Relaxed structures: Co3Al2Si

Films of Co3Al2Si with (110) faces were cut to different thicknesses. Each has the bulk's composition, and bare surfaces. Indices refer to the conventional cell of the ordered crystal (P4/mmm). The in-plane lattice was held at the bulk's, and all atoms relaxed.

Co3Al2Si (P4/mmm), spin-polarized, relaxed in PBEsol:
{"group": "P4/mmm", "cell": {"a": 2.786, "c": 8.486}, "sites": [["Al", "2h", 0.5, 0.5, 0.1679], ["Co", "1a", 0, 0, 0], ["Co", "2g", 0, 0, 0.3471], ["Si", "1d", 0.5, 0.5, 0.5]]}

The (110) surface of Co3Al2Si (P4/mmm), 3.9 Å film, spin-polarized, relaxed in r2SCAN:
12
Lattice="8.4804 0 0 0 3.9482 0 0 0 14.9695" pbc="T T F"
Al 1.545 0 6.458
Si 4.24 0 6.488
Al 6.935 0 6.458
Co 2.961 1.974 6.492
Co 5.519 1.974 6.492
Co 0 1.974 6.551
Co 0 0 8.419
Co 2.961 0 8.477
Co 5.519 0 8.477
Al 1.545 1.974 8.512
Si 4.24 1.974 8.481
Al 6.935 1.974 8.512

The (110) surface of Co3Al2Si (P4/mmm), 3.9 Å film, spin-polarized, relaxed in PBEsol:
12
Lattice="8.4866 0 0 0 3.9398 0 0 0 14.9695" pbc="T T F"
Al 1.509 0 6.382
Si 4.243 0 6.403
Al 6.977 0 6.382
Co 2.97 1.97 6.588
Co 5.517 1.97 6.588
Co 0 1.97 6.662
Co 0 0 8.307
Co 2.97 0 8.382
Co 5.517 0 8.382
Al 1.509 1.97 8.587
Si 4.243 1.97 8.567
Al 6.977 1.97 8.587

The (110) surface of Co3Al2Si (P4/mmm), 5.9 Å film, spin-polarized, relaxed in PBEsol:
18
Lattice="8.4866 0 0 0 3.9398 0 0 0 16.939" pbc="T T F"
Al 1.457 0 6.403
Si 4.243 0 6.402
Al 7.029 0 6.403
Co 0 1.97 6.56
Co 2.973 1.97 6.611
Co 5.513 1.97 6.611
Co 0 0 8.469
Co 2.932 0 8.469
Co 5.554 0 8.469
Al 1.431 1.97 8.469
Si 4.243 1.97 8.469
Al 7.055 1.97 8.469
Co 2.973 1.97 10.328
Co 5.513 1.97 10.328
Co 0 1.97 10.379
Al 1.457 0 10.536
Si 4.243 0 10.537
Al 7.029 0 10.536

The (110) surface of Co3Al2Si (P4/mmm), 7.9 Å film, spin-polarized, relaxed in r2SCAN:
24
Lattice="8.4804 0 0 0 3.9482 0 0 0 18.9084" pbc="T T F"
Al 1.479 0 6.41
Si 4.24 0 6.391
Al 7.002 0 6.41
Co 0 1.974 6.471
Co 2.993 1.974 6.623
Co 5.487 1.974 6.623
Al 1.406 1.974 8.431
Al 7.074 1.974 8.431
Co 0 0 8.484
Co 2.921 0 8.508
Co 5.559 0 8.508
Si 4.24 1.974 8.49
Si 4.24 0 10.418
Co 0 1.974 10.424
Co 2.921 1.974 10.4
Co 5.559 1.974 10.4
Al 1.406 0 10.478
Al 7.074 0 10.478
Co 2.993 0 12.286
Co 5.487 0 12.286
Co 0 0 12.437
Al 1.479 1.974 12.499
Si 4.24 1.974 12.517
Al 7.002 1.974 12.499

The (110) surface of Co3Al2Si (P4/mmm), 7.9 Å film, spin-polarized, relaxed in PBEsol:
24
Lattice="8.4866 0 0 0 3.9398 0 0 0 18.9084" pbc="T T F"
Al 1.459 0 6.383
Si 4.243 0 6.399
Al 7.027 0 6.383
Co 0 1.97 6.534
Co 2.983 1.97 6.631
Co 5.504 1.97 6.631
Al 1.414 1.97 8.445
Al 7.073 1.97 8.445
Co 0 0 8.476
Co 2.926 0 8.507
Co 5.561 0 8.507
Si 4.243 1.97 8.493
Si 4.243 0 10.415
Co 0 1.97 10.432
Co 2.926 1.97 10.402
Co 5.561 1.97 10.402
Al 1.414 0 10.463
Al 7.073 0 10.463
Co 2.983 0 12.278
Co 5.504 0 12.278
Co 0 0 12.375
Al 1.459 1.97 12.526
Si 4.243 1.97 12.509
Al 7.027 1.97 12.526
